Relaxed structures: Nb3S4

One point defect at a time was put into Nb3S4: S vacancy (6-fold site); Nb interstitial; C interstitial. The perfect cell has 28 atoms. Its lattice was held, and the atoms relaxed.

Nb3S4 (P63/m), relaxed in PBE (Quantum ESPRESSO):
{"group": "P6_3/m", "cell": {"a": 9.638, "c": 3.391}, "sites": [["Nb", "6h", 0.1147, 0.4861, 0.25], ["S", "2d", "1/3", "2/3", 0.75], ["S", "6h", 0.0571, 0.7109, 0.25]]}

A neutral S vacancy (6-fold site) in Nb3S4 (P63/m), 28-atom cell, relaxed in PBE (Quantum ESPRESSO):
{"group": "P-6", "cell": {"a": 9.638, "c": 6.781}, "sites": [["Nb", "3j", 0.4863, 0.3686, 0], ["Nb", "3k", 0.4812, 0.3733, 0.5], ["Nb", "6l", 0.1157, 0.4867, 0.2459], ["S", "1c", "1/3", "2/3", 0], ["S", "2i", "2/3", "1/3", 0.2547], ["S", "3j", 0.3478, 0.0567, 0], ["S", "3k", 0.3463, 0.0528, 0.5], ["S", "6l", 0.0608, 0.7116, 0.2481]]}

A neutral Nb interstitial in Nb3S4 (P63/m), 28-atom cell, relaxed in PBE (Quantum ESPRESSO):
29
Lattice="0 0 6.7813 9.6384 0 0 -4.8192 8.3471 0" pbc="T T T"
S 6.447 0.453 0.696
Nb 4.018 0.965 0.808
S 1.908 2.473 0.793
Nb 6.717 3.003 0.805
Nb 3.534 4.353 0.784
S 5.927 5.371 0.787
S -0.06 5.565 0.806
Nb 7.964 0.525 2.485
S -1.019 2.846 2.485
S 4.757 2.776 2.485
Nb 1.245 4.141 2.485
Nb -1.943 5.184 2.485
S 2.963 6.121 2.485
Nb 0.542 7.406 2.485
S -1.883 7.865 2.485
Nb 4.018 0.965 4.161
S 1.908 2.473 4.176
Nb 6.717 3.003 4.164
Nb 3.534 4.353 4.185
S 5.927 5.371 4.182
S -0.06 5.565 4.163
S 6.447 0.453 4.273
S -1.127 2.841 5.875
S 4.751 2.791 5.875
Nb 1.231 4.09 5.875
Nb -1.947 5.187 5.875
S 2.84 5.991 5.875
Nb 0.552 7.34 5.875
S -1.864 7.867 5.875

A neutral C interstitial in Nb3S4 (P63/m), 28-atom cell, relaxed in PBE (Quantum ESPRESSO):
29
Lattice="0 0 6.7813 9.6384 0 0 -4.8192 8.3471 0" pbc="T T T"
S 6.653 0.259 0.848
Nb 4.211 0.849 0.848
S 1.968 2.291 0.848
Nb 6.747 2.836 0.848
Nb 3.577 4.162 0.848
C 6.145 4.68 0.848
S 0.027 5.501 0.848
S 5.875 6.322 0.848
S -1.116 2.892 2.548
Nb 1.297 3.953 2.526
Nb -1.982 5.253 2.465
S 4.827 2.657 2.561
S 2.92 5.832 2.551
Nb 0.729 7.298 2.606
S -1.688 7.819 2.57
S 6.659 0.403 4.238
Nb 4.21 0.865 4.238
S 1.94 2.299 4.238
Nb 6.749 3.05 4.238
Nb 3.571 4.189 4.238
S -0.025 5.447 4.238
S 5.927 5.396 4.238
S 4.827 2.657 5.915
S -1.116 2.892 5.928
S 2.92 5.832 5.926
Nb 0.729 7.298 5.871
S -1.688 7.819 5.906
Nb 1.297 3.953 5.951
Nb -1.982 5.253 6.012
